Crystal record: Mg4H7F (Amm2)

The starting structure is that of MgH2 (P4_2/mnm), with 1/8 of the H replaced by F in one ordered arrangement.

PBEsol: plane-wave DFT (VASP), gave the structure
G0W0@PBE: many-body GW (VASP), at the PBEsol geometry
PET-MAD-S 1.6: machine-learned potential, relaxed for itself
rSCAN: meta-GGA DFT (GPAW), at the PBEsol geometry

Computing times, on virtual CPUs of a shared server
Method | k-points | One run
PBEsol (VASP) | 5×6×6 | not given
rSCAN (GPAW) | 5×6×6 | 3.2 min on 2 CPUs
HSE06@PBE (GPAW) | 3×3×3 | 65 s on 2 CPUs
G0W0@PBE (VASP) | 2×3×3 | not given
PET-MAD-S 1.6 | n/a | under 1 s on 1 CPU
One run is the wall time to compute the 12-atom cell from scratch, at fixed geometry with those k-points, plus any analysis of its bands, orbitals and charges, which differs between methods.

The G0W0@PBE k-mesh misses a band edge, which was reached by a step of 0.53 eV along the PBEsol bands. In PBEsol, the valence edge lies off the points of symmetry and was only roughly located, which at times puts the hole mass 10% or more off.

The crystal is orthorhombic (Amm2). Its primitive cell in extended XYZ format, in Å:
12
Lattice="0 6.0284 0 3.1653 0 -3.1977 -3.1653 0 -3.1977" pbc="T T T"
H 1.237 4.531 -3.206
H 0 3.014 -5.14
H -1.237 4.531 -3.206
H 1.237 1.497 -3.206
H 0 0 -5.131
H -1.237 1.497 -3.206
H 0 0 -1.24
F 0 3.014 -1.264
Mg 0 3.014 -3.231
Mg 0 4.538 -6.378
Mg 0 0 -3.185
Mg 0 1.491 -6.378

At 0 K, PBEsol finds no imaginary vibration at the zone centre.

Property | Method and value
Band gap (eV) | PBEsol gives 3.74, G0W0@PBE gives 6.25, rSCAN gives 4.55
Formation energy (eV/atom) | PBEsol gives −0.620, PET-MAD-S 1.6 gives −0.686
Volume per atom (Å³) | PBEsol gives 10.17, PET-MAD-S 1.6 gives 10.15
Mean static permittivity | PBEsol gives 9.6
Bulk modulus (GPa) | PBEsol gives 56, PET-MAD-S 1.6 gives 58
Harmonic-mean electron mass (m_e) | PBEsol gives 0.451
Harmonic-mean hole mass (m_e) | PBEsol gives 1.29

In PBEsol the gap is indirect; the valence edge is mainly H s.